Hexagonal Na3Ca3AsSb2 from first principles

Na3Ca3AsSb2 was built from Na3Ba3AsSb2 (P-62m) by replacing Ba by Ca.

Method
We optimised the atoms and lattice with plane-wave HSE06 in our DFT code, keeping the symmetry. For comparison we relaxed it with r2SCAN (our DFT code), r2SCAN+D4+SOC (our DFT code) and the machine-learned potential PET-OMat-S.

Computing times, on virtual CPUs of a shared AMD EPYC server
Method | k-points | One run
HSE06 (our DFT code) | 4×4×5 | 88 s on 2 CPUs
r2SCAN (our DFT code) | 4×4×5 | 40 s on 1 CPU
r2SCAN+D4+SOC (our DFT code) | 4×4×5 | 94 s on 1 CPU
MS1 (VASP) | 4×4×5 | not given
RS-DDH (VASP) | 2×2×3 | not given
PET-OMat-S | n/a | under 1 s on 1 CPU
One run is the wall time to compute the 9-atom cell from scratch, at fixed geometry with those k-points, plus any analysis of its bands, orbitals and charges, which differs between methods. One run of RS-DDH (VASP) leaves out the run for its permittivity.

Structure
The crystal is hexagonal, P-62m (No. 189), with a = 7.886 Å, c = 4.597 Å. Its sites are Na 3f (0, 0.2344, 0); As 1b (0, 0, 1/2); Sb 2c (1/3, 2/3, 0); Ca 3g (0, 0.5990, 1/2).

Properties
Property | Method and value
Band gap (eV) | HSE06 gives 1.75, r2SCAN gives 1.61, r2SCAN+D4+SOC gives 1.53
Formation energy (eV/atom) | HSE06 gives −0.908, r2SCAN gives −0.982, PET-OMat-S gives −0.796
Volume per atom (Å³) | HSE06 gives 27.51, r2SCAN gives 27.39, r2SCAN+D4+SOC gives 27.14, PET-OMat-S gives 27.84
Bulk modulus (GPa) | PET-OMat-S gives 34
Harmonic-mean hole mass (m_e) | r2SCAN gives 0.33, r2SCAN+D4+SOC gives 0.32
Shear modulus (GPa) | PET-OMat-S gives 24
Debye temperature from elasticity (K) | PET-OMat-S gives 293
Highest TO phonon at Γ (cm⁻¹) | HSE06 gives 229, r2SCAN gives 230, PET-OMat-S gives 223

Stability
At 0 K, HSE06 finds no imaginary vibration at the zone centre.